Relaxed structures: K3P

One point defect at a time was put into K3P: K vacancy (9-fold site); K vacancy (11-fold site); P vacancy. The perfect cell has 24 atoms. Its lattice was held, and the atoms relaxed.

K3P (P63/mmc), relaxed in LDA (GPAW):
{"group": "P6_3/mmc", "cell": {"a": 5.49, "c": 9.704}, "sites": [["K", "2b", 0, 0, 0.25], ["K", "4f", "1/3", "2/3", 0.0813], ["P", "2d", "1/3", "2/3", 0.75]]}

A neutral K vacancy (9-fold site) in K3P (P63/mmc), 24-atom cell, spin-polarized, relaxed in LDA (GPAW):
{"group": "P-62m", "cell": {"a": 9.509, "c": 9.704}, "sites": [["K", "1b", 0, 0, 0.5], ["K", "2c", "1/3", "2/3", 0], ["K", "2d", "1/3", "2/3", 0.5], ["K", "6i", 0, 0.2833, 0.1635], ["K", "6i", 0, 0.6435, 0.3285], ["P", "3f", 0, 0.6607, 0], ["P", "3g", 0, 0.3317, 0.5]]}

A neutral K vacancy (11-fold site) in K3P (P63/mmc), 24-atom cell, spin-polarized, relaxed in LDA (GPAW):
{"group": "P31m", "cell": {"a": 9.509, "c": 9.704}, "sites": [["K", "1a", 0, 0, 0.8864], ["K", "2b", "1/3", "2/3", 0.5825], ["K", "2b", "1/3", "2/3", 0.9194], ["K", "3c", 0, 0.3163, 0.7353], ["K", "3c", 0, 0.3428, 0.2448], ["K", "3c", 0, 0.672, 0.0869], ["K", "3c", 0, 0.7081, 0.4367], ["P", "1a", 0, 0, 0.2278], ["P", "2b", "1/3", "2/3", 0.255], ["P", "3c", 0, 0.6479, 0.76]]}

A neutral P vacancy in K3P (P63/mmc), 24-atom cell, spin-polarized, relaxed in LDA (GPAW):
{"group": "P-62m", "cell": {"a": 9.509, "c": 9.704}, "sites": [["K", "2e", 0, 0, 0.3301], ["K", "3f", 0, 0.3117, 0], ["K", "3g", 0, 0.3272, 0.5], ["K", "4h", "1/3", "2/3", 0.3358], ["K", "6i", 0, 0.6277, 0.1766], ["P", "2c", "1/3", "2/3", 0], ["P", "3g", 0, 0.6615, 0.5]]}
